W2NbS4Se2 (P3m1)

W2NbS4Se2 was derived from Hf2TaS4Se2 (P3m1; itself made from HfS2 by substitution) by replacing Ta by Nb, then replacing Hf by W.

Structure relaxed by rev-vdW-DF2 in the program VASP. Relaxed separately: LDA (GPAW).

Computing times, on virtual CPUs of a shared server
Method | k-points | One run
rev-vdW-DF2 (VASP) | 10×10×2 | not given
LDA (GPAW) | 10×10×2 | 2.7 min on 4 CPUs
r2SCAN+rVV10 (VASP) | 10×10×2 | not given
One run is the wall time to compute the 9-atom cell from scratch, at fixed geometry with those k-points, plus any analysis of its bands, orbitals and charges, which differs between methods.

A machine-learned potential finds that this structure, once disturbed, distorts and gains at least 89 meV per atom. The density of states is a broadened average over interpolated bands, and can be 20% or more from the value at the Fermi level itself. The formation energy's elemental references include the S8 molecule.

The crystal is trigonal (P3m1). Its primitive cell in fractional coordinates:
a, b, c = 3.29, 3.29, 18.274 Å; α, β, γ = 90°, 90°, 120°
S 0.6667 0.3333 0.4177
S 0.3333 0.6667 0.5677
S 0.6667 0.3333 0.0959
S 0.3333 0.6667 0.2502
Se 0.6667 0.3333 0.7499
Se 0.3333 0.6667 0.9184
W 0 0 0.0132
W 0 0 0.334
Nb 0 0 0.653

Property | rev-vdW-DF2 | LDA
Formation energy (eV/atom) | −0.715 | n/a
Volume per atom (Å³) | 19.04 | 17.88
Density of states at E_F (states/eV per atom) | 0.44 | 0.42

It has no band gap in rev-vdW-DF2, and the states at the Fermi level are mainly W d, Nb d and S p.